Relaxed structures: Pd4Au3

The outermost plane of Pd on both faces of a (001) film of Pd4Au3 was replaced by Ni, Ag or Pt. The film has 7 atoms in its cell. They relaxed, at the in-plane lattice that an earlier step gave it.

A (001) film of Pd4Au3, about 10 Å thick ({110} on the underlying cubic axes), relaxed in PBEsol:
7
Lattice="3.9464 0 0 0 2.7981 0 0 0 21.485" pbc="T T F"
Pd 0 0 6.617
Au 1.973 1.399 7.86
Pd 0 0 9.34
Au 1.973 1.399 10.742
Pd 0 0 12.145
Au 1.973 1.399 13.625
Pd 0 0 14.868

A (001) film of Pd4Au3, about 10 Å thick ({110} on the underlying cubic axes), with Ni for the outermost Pd, spin-polarized, relaxed in PBEsol:
7
Lattice="3.9464 0 0 0 2.7981 0 0 0 21.2517" pbc="T T F"
Ni 0 0 6.781
Au 1.973 1.399 7.631
Pd 0 0 9.235
Au 1.973 1.399 10.626
Pd 0 0 12.017
Au 1.973 1.399 13.621
Ni 0 0 14.471

A (001) film of Pd4Au3, about 10 Å thick ({110} on the underlying cubic axes), with Ag for the outermost Pd, relaxed in PBEsol:
7
Lattice="3.9464 0 0 0 2.7981 0 0 0 21.2517" pbc="T T F"
Ag 0 0 6.379
Au 1.973 1.399 7.742
Pd 0 0 9.207
Au 1.973 1.399 10.626
Pd 0 0 12.044
Au 1.973 1.399 13.509
Ag 0 0 14.873

A (001) film of Pd4Au3, about 10 Å thick ({110} on the underlying cubic axes), with Pt for the outermost Pd, relaxed in PBEsol:
7
Lattice="3.9464 0 0 0 2.7981 0 0 0 21.2517" pbc="T T F"
Pt 0 0 6.518
Au 1.973 1.399 7.729
Pd 0 0 9.238
Au 1.973 1.399 10.626
Pd 0 0 12.014
Au 1.973 1.399 13.523
Pt 0 0 14.734
